Computed properties of W3TaSi8 (P4/mmm)

W3TaSi8 was modelled from W3MoSi8 (P4/mmm; itself made from WSi2 by substitution) by replacing Mo by Ta.

How was it computed?
Our DFT code relaxed the cell in r2SCAN, with our DFT code's soft PAW datasets, plane waves to 500 eV, Gaussian smearing of 0.1 eV. A copy was also relaxed with PBEsol (our DFT code).

Computing times, on virtual CPUs of a shared AMD EPYC server
Method | k-points | One run
r2SCAN (our DFT code) | 9×9×2 | 27 s on 1 CPU
PBEsol (our DFT code) | 9×9×2 | 25 s on 1 CPU
r2SCAN+SOC (our DFT code) | 9×9×2 | 66 s on 1 CPU
HLE17 (VASP) | 9×9×2 | not given
HSE06 (our DFT code) | 9×9×2 | 40 s on 4 CPUs
One run is the wall time to compute the 12-atom cell from scratch, at fixed geometry with those k-points, plus any analysis of its bands, orbitals and charges, which differs between methods.

The resistivity is only the part that phonons cause in a perfect, ordered crystal, by the Boltzmann equation with harmonic phonons and no thermal expansion. In tests, half of 74 compounds measured 1.1 to 2 times r2SCAN's value, or 1.2 to 2.1 times PBEsol's, in part from their defects. A quarter measured more, carbides often several times as much, and a few about a third less than was computed. Spin-orbit coupling is left out, and can matter with Ta or W: in tests with Ta, W, Re, Ir and Pt, leaving it out put the resistivity 4 to 36% low. The mean over directions is the inverse of the mean conductivity, and is near a polycrystal's value.

What does the calculation predict?
Formation energy (eV/atom): r2SCAN gives −0.326, PBEsol gives −0.465
Volume per atom (Å³): r2SCAN gives 13.67, PBEsol gives 13.60
Resistivity from phonons at 300 K (mean over directions), in μΩ cm: r2SCAN gives 19.3, PBEsol gives 18.3
Bulk modulus (GPa): PBEsol gives 222

It has no band gap in r2SCAN, and the states at the Fermi level are mainly W d and Ta d. It has none in HSE06 either.

What is known of its stability?
At 0 K, r2SCAN finds no imaginary vibration in a supercell of 384 atoms.

Where are the atoms?
{"space_group": "P4/mmm (No. 123)", "abc_angstrom": [3.222, 3.222, 15.797], "angles": [90, 90, 90], "sites": [["Si", "2g", 0, 0, 0.17], ["Si", "2g", 0, 0, 0.3343], ["Si", "2h", 0.5, 0.5, 0.4182], ["Si", "2h", 0.5, 0.5, 0.0863], ["Ta", "1a", 0, 0, 0], ["W", "2h", 0.5, 0.5, 0.2533], ["W", "1b", 0, 0, 0.5]]}